Relaxed structures: HfNb2TiO8

A uniaxial stress strained HfNb2TiO8 along [100]. Positive strain is tensile. Indices refer to the conventional cell of the ordered crystal (Pm). The atoms and the rest of the lattice relaxed, so that the only stress is the imposed one.

HfNb2TiO8 (Pm), unstable to distortion according to a learned potential, relaxed in PBEsol (VASP):
{"group": "Pm", "cell": {"a": 4.791, "b": 3.023, "c": 9.553, "beta": 90.01}, "sites": [["Hf", "1b", 0.9959, 0.5, 0.0084], ["Nb", "1a", 0.5025, 0, 0.7485], ["Nb", "1b", 0.0059, 0.5, 0.4917], ["O", "1a", 0.1964, 0, 0.1061], ["O", "1a", 0.2097, 0, 0.5998], ["O", "1a", 0.7958, 0, 0.3942], ["O", "1a", 0.7965, 0, 0.8994], ["O", "1b", 0.2993, 0.5, 0.8493], ["O", "1b", 0.3076, 0.5, 0.3495], ["O", "1b", 0.6802, 0.5, 0.1566], ["O", "1b", 0.7095, 0.5, 0.6457], ["Ti", "1a", 0.5006, 0, 0.2508]]}

HfNb2TiO8 (Pm), -2.4% uniaxial strain along [100], relaxed in r2SCAN (VASP):
{"group": "Pm", "cell": {"a": 4.684, "b": 3.049, "c": 9.729, "beta": 90.03}, "sites": [["Hf", "1b", 0.9967, 0.5, 0.9924], ["Nb", "1a", 0.5025, 0, 0.2519], ["Nb", "1b", 0.0054, 0.5, 0.5089], ["O", "1a", 0.2016, 0, 0.8981], ["O", "1a", 0.2223, 0, 0.4031], ["O", "1a", 0.782, 0, 0.6022], ["O", "1a", 0.7895, 0, 0.0962], ["O", "1b", 0.2931, 0.5, 0.1538], ["O", "1b", 0.2964, 0.5, 0.6553], ["O", "1b", 0.686, 0.5, 0.8402], ["O", "1b", 0.7233, 0.5, 0.3484], ["Ti", "1a", 0.5013, 0, 0.7497]]}

HfNb2TiO8 (Pm), -2.4% uniaxial strain along [100], relaxed in PBEsol (VASP):
{"group": "Pm", "cell": {"a": 4.676, "b": 3.032, "c": 9.707, "beta": 90.01}, "sites": [["Hf", "1b", 0.9962, 0.5, 0.0082], ["Nb", "1a", 0.5023, 0, 0.7486], ["Nb", "1b", 0.0053, 0.5, 0.492], ["O", "1a", 0.2054, 0, 0.1016], ["O", "1a", 0.218, 0, 0.5956], ["O", "1a", 0.7873, 0, 0.3986], ["O", "1a", 0.7884, 0, 0.9034], ["O", "1b", 0.2902, 0.5, 0.8447], ["O", "1b", 0.2993, 0.5, 0.3454], ["O", "1b", 0.6889, 0.5, 0.1608], ["O", "1b", 0.718, 0.5, 0.6501], ["Ti", "1a", 0.5006, 0, 0.2509]]}

HfNb2TiO8 (Pm), -1.2% uniaxial strain along [100], relaxed in r2SCAN (VASP):
{"group": "Pm", "cell": {"a": 4.741, "b": 3.044, "c": 9.66, "beta": 90.03}, "sites": [["Hf", "1b", 0.9967, 0.5, 0.9923], ["Nb", "1a", 0.5026, 0, 0.2519], ["Nb", "1b", 0.0058, 0.5, 0.509], ["O", "1a", 0.1972, 0, 0.896], ["O", "1a", 0.2186, 0, 0.4009], ["O", "1a", 0.7859, 0, 0.6045], ["O", "1a", 0.7932, 0, 0.0981], ["O", "1b", 0.2972, 0.5, 0.1516], ["O", "1b", 0.3005, 0.5, 0.6534], ["O", "1b", 0.6817, 0.5, 0.8422], ["O", "1b", 0.7193, 0.5, 0.3505], ["Ti", "1a", 0.5014, 0, 0.7497]]}

HfNb2TiO8 (Pm), -1.2% uniaxial strain along [100], relaxed in PBEsol (VASP):
{"group": "Pm", "cell": {"a": 4.733, "b": 3.028, "c": 9.632, "beta": 90.01}, "sites": [["Hf", "1b", 0.9961, 0.5, 0.0083], ["Nb", "1a", 0.5024, 0, 0.7485], ["Nb", "1b", 0.0056, 0.5, 0.4919], ["O", "1a", 0.2009, 0, 0.1038], ["O", "1a", 0.2138, 0, 0.5977], ["O", "1a", 0.7915, 0, 0.3965], ["O", "1a", 0.7925, 0, 0.9014], ["O", "1b", 0.2948, 0.5, 0.847], ["O", "1b", 0.3035, 0.5, 0.3474], ["O", "1b", 0.6846, 0.5, 0.1587], ["O", "1b", 0.7137, 0.5, 0.648], ["Ti", "1a", 0.5006, 0, 0.2508]]}

HfNb2TiO8 (Pm), +1.2% uniaxial strain along [100], relaxed in r2SCAN (VASP):
{"group": "Pm", "cell": {"a": 4.856, "b": 3.033, "c": 9.512, "beta": 90.04}, "sites": [["Hf", "1b", 0.9968, 0.5, 0.9922], ["Nb", "1a", 0.5027, 0, 0.2519], ["Nb", "1b", 0.0067, 0.5, 0.5093], ["O", "1a", 0.1898, 0, 0.8922], ["O", "1a", 0.2113, 0, 0.3967], ["O", "1a", 0.7932, 0, 0.6085], ["O", "1a", 0.7996, 0, 0.1015], ["O", "1b", 0.3045, 0.5, 0.1474], ["O", "1b", 0.3079, 0.5, 0.6497], ["O", "1b", 0.6745, 0.5, 0.846], ["O", "1b", 0.7112, 0.5, 0.3549], ["Ti", "1a", 0.5017, 0, 0.7497]]}

HfNb2TiO8 (Pm), +1.2% uniaxial strain along [100], relaxed in PBEsol (VASP):
{"group": "Pm", "cell": {"a": 4.848, "b": 3.018, "c": 9.476, "beta": 90.0}, "sites": [["Hf", "1b", 0.9959, 0.5, 0.0084], ["Nb", "1a", 0.5025, 0, 0.7484], ["Nb", "1b", 0.0061, 0.5, 0.4916], ["O", "1a", 0.1928, 0, 0.108], ["O", "1a", 0.2067, 0, 0.6016], ["O", "1a", 0.7992, 0, 0.3923], ["O", "1a", 0.7995, 0, 0.8977], ["O", "1b", 0.3028, 0.5, 0.8513], ["O", "1b", 0.3108, 0.5, 0.3512], ["O", "1b", 0.6766, 0.5, 0.1547], ["O", "1b", 0.7064, 0.5, 0.6438], ["Ti", "1a", 0.5006, 0, 0.2509]]}

HfNb2TiO8 (Pm), +2.4% uniaxial strain along [100], relaxed in r2SCAN (VASP):
{"group": "Pm", "cell": {"a": 4.914, "b": 3.027, "c": 9.437, "beta": 90.05}, "sites": [["Hf", "1b", 0.9968, 0.5, 0.9922], ["Nb", "1a", 0.5027, 0, 0.2519], ["Nb", "1b", 0.0071, 0.5, 0.5093], ["O", "1a", 0.1869, 0, 0.8906], ["O", "1a", 0.2084, 0, 0.395], ["O", "1a", 0.7967, 0, 0.6103], ["O", "1a", 0.802, 0, 0.103], ["O", "1b", 0.3072, 0.5, 0.1456], ["O", "1b", 0.311, 0.5, 0.6481], ["O", "1b", 0.6716, 0.5, 0.8475], ["O", "1b", 0.7078, 0.5, 0.3569], ["Ti", "1a", 0.5018, 0, 0.7496]]}

HfNb2TiO8 (Pm), +2.4% uniaxial strain along [100], relaxed in PBEsol (VASP):
{"group": "Pm", "cell": {"a": 4.906, "b": 3.013, "c": 9.395, "beta": 90.0}, "sites": [["Hf", "1b", 0.996, 0.5, 0.9916], ["Nb", "1a", 0.5027, 0, 0.2517], ["Nb", "1b", 0.0066, 0.5, 0.5085], ["O", "1a", 0.1899, 0, 0.8903], ["O", "1a", 0.2034, 0, 0.3965], ["O", "1a", 0.8019, 0, 0.6093], ["O", "1a", 0.8023, 0, 0.104], ["O", "1b", 0.3062, 0.5, 0.1468], ["O", "1b", 0.3134, 0.5, 0.6472], ["O", "1b", 0.6738, 0.5, 0.8469], ["O", "1b", 0.703, 0.5, 0.3581], ["Ti", "1a", 0.5009, 0, 0.7491]]}

HfNb2TiO8 (Pm), +2.4% uniaxial strain along [100], other dimensions held, relaxed in r2SCAN (VASP):
{"group": "Pm", "cell": {"a": 4.914, "b": 3.038, "c": 9.586, "beta": 90.04}, "sites": [["Hf", "1b", 0.9968, 0.5, 0.9927], ["Nb", "1a", 0.5027, 0, 0.2522], ["Nb", "1b", 0.0076, 0.5, 0.5093], ["O", "1a", 0.1886, 0, 0.8934], ["O", "1a", 0.213, 0, 0.3964], ["O", "1a", 0.793, 0, 0.6082], ["O", "1a", 0.7988, 0, 0.1013], ["O", "1b", 0.3051, 0.5, 0.1478], ["O", "1b", 0.3061, 0.5, 0.6497], ["O", "1b", 0.6742, 0.5, 0.8452], ["O", "1b", 0.7113, 0.5, 0.3545], ["Ti", "1a", 0.5028, 0, 0.7493]]}

HfNb2TiO8 (Pm), +2.4% uniaxial strain along [100], other dimensions held, relaxed in PBEsol (VASP):
{"group": "Pm", "cell": {"a": 4.906, "b": 3.023, "c": 9.554, "beta": 90.01}, "sites": [["Hf", "1b", 0.9957, 0.5, 0.0079], ["Nb", "1a", 0.5027, 0, 0.7482], ["Nb", "1b", 0.0071, 0.5, 0.4917], ["O", "1a", 0.1916, 0, 0.1068], ["O", "1a", 0.2079, 0, 0.6016], ["O", "1a", 0.7984, 0, 0.8979], ["O", "1a", 0.7993, 0, 0.3931], ["O", "1b", 0.3033, 0.5, 0.8508], ["O", "1b", 0.3093, 0.5, 0.3511], ["O", "1b", 0.6767, 0.5, 0.1555], ["O", "1b", 0.7067, 0.5, 0.6442], ["Ti", "1a", 0.5014, 0, 0.2511]]}
